Computed properties of GdPdGe (P-62m)

GdPdGe was derived from GdPdAl (P-62m) by replacing Al by Ge.

We optimised the atoms and lattice with plane-wave PBEsol in our DFT code, keeping the symmetry. For comparison we relaxed it with the hybrid HISS (our DFT code) and the machine-learned potential MACE-MPA-0.

Computing times, on virtual CPUs of a shared AMD EPYC server
Method | k-points | One run
PBEsol (our DFT code) | 5×5×7 | 85 s on 1 CPU
r2SCAN (our DFT code) | 5×5×7 | 76 s on 1 CPU
MVS (VASP) | 5×5×7 | not given
HISS (our DFT code) | 5×5×7 | 4.1 min on 12 CPUs
MACE-MPA-0 | n/a | under 1 s on 1 CPU
One run is the wall time to compute the 9-atom cell from scratch, at fixed geometry with those k-points, plus any analysis of its bands, orbitals and charges, which differs between methods.

PBEsol: Without U the 4f levels lie too near the Fermi level. HISS: An open 4f shell can settle in one of several states, which need not be the lowest. HISS tends to make a metal's bands too wide and its moments too large, so a GGA is often nearer to measurement. HISS is a doubly range-separated hybrid on PBE, with exact exchange only at middle range. The density of states is a broadened average over interpolated bands, and can be 20% or more from the value at the Fermi level itself. Bulk GdPdGe was computed with parallel spins. At its relaxed geometry under PBEsol, the lower of two antiparallel starts ends within 15 meV per magnetic atom, so the true order is left open.

Formation energy (eV/atom): PBEsol gives −0.937, MACE-MPA-0 gives −0.876
Spin moment per atom (μB): PBEsol gives 2.37, HISS gives 2.39
Volume per atom (Å³): PBEsol gives 19.19, HISS gives 19.66, MACE-MPA-0 gives 20.42
Bulk modulus (GPa): PBEsol gives 111, MACE-MPA-0 gives 88
Density of states at E_F (states/eV per atom): PBEsol gives 0.31, HISS gives 0.23

It has no band gap in PBEsol. It has none in HISS either.

At 0 K, PBEsol finds no imaginary vibration at the zone centre.

data_GdPdGe
_symmetry_space_group_name_H-M 'P-62m'
_symmetry_Int_Tables_number 189
_cell_length_a 7.164
_cell_length_b 7.164
_cell_length_c 3.884
_cell_angle_alpha 90
_cell_angle_beta 90
_cell_angle_gamma 120
loop_
_atom_site_label
_atom_site_fract_x
_atom_site_fract_y
_atom_site_fract_z
Ge1 0 0.2515 0.5
Pd1 0 0 0
Pd2 0.3333 0.6667 0.5
Gd1 0 0.5896 0